Relaxed structures: BaNi2As2

A uniaxial stress strained BaNi2As2 along [110]. Positive strain is tensile. Indices refer to the conventional cell of the ordered crystal (I4/mmm). The atoms and the rest of the lattice relaxed, so that the only stress is the imposed one.

BaNi2As2 (I4/mmm), -2.4% uniaxial strain along [110], relaxed in PBEsol (VASP):
{"group": "Fmmm", "cell": {"a": 5.613, "b": 5.782, "c": 11.851}, "sites": [["As", "8i", 0, 0, 0.3484], ["Ba", "4a", 0, 0, 0], ["Ni", "8f", 0.25, 0.25, 0.25]]}

BaNi2As2 (I4/mmm), -1.2% uniaxial strain along [110], relaxed in PBEsol (VASP):
{"group": "Fmmm", "cell": {"a": 5.682, "b": 5.765, "c": 11.766}, "sites": [["As", "8i", 0, 0, 0.3481], ["Ba", "4a", 0, 0, 0], ["Ni", "8f", 0.25, 0.25, 0.25]]}

BaNi2As2 (I4/mmm), +1.2% uniaxial strain along [110], relaxed in PBEsol (VASP):
{"group": "Fmmm", "cell": {"a": 5.737, "b": 5.82, "c": 11.583}, "sites": [["As", "8i", 0, 0, 0.3474], ["Ba", "4a", 0, 0, 0], ["Ni", "8f", 0.25, 0.25, 0.25]]}

BaNi2As2 (I4/mmm), +2.4% uniaxial strain along [110], relaxed in PBEsol (VASP):
{"group": "Fmmm", "cell": {"a": 5.717, "b": 5.889, "c": 11.509}, "sites": [["As", "8i", 0, 0, 0.3471], ["Ba", "4a", 0, 0, 0], ["Ni", "8f", 0.25, 0.25, 0.25]]}

BaNi2As2 (I4/mmm), +2.4% uniaxial strain along [110], other dimensions held, relaxed in PBEsol (VASP):
{"group": "Fmmm", "cell": {"a": 5.751, "b": 5.889, "c": 11.672}, "sites": [["As", "8i", 0, 0, 0.3458], ["Ba", "4a", 0, 0, 0], ["Ni", "8f", 0.25, 0.25, 0.25]]}
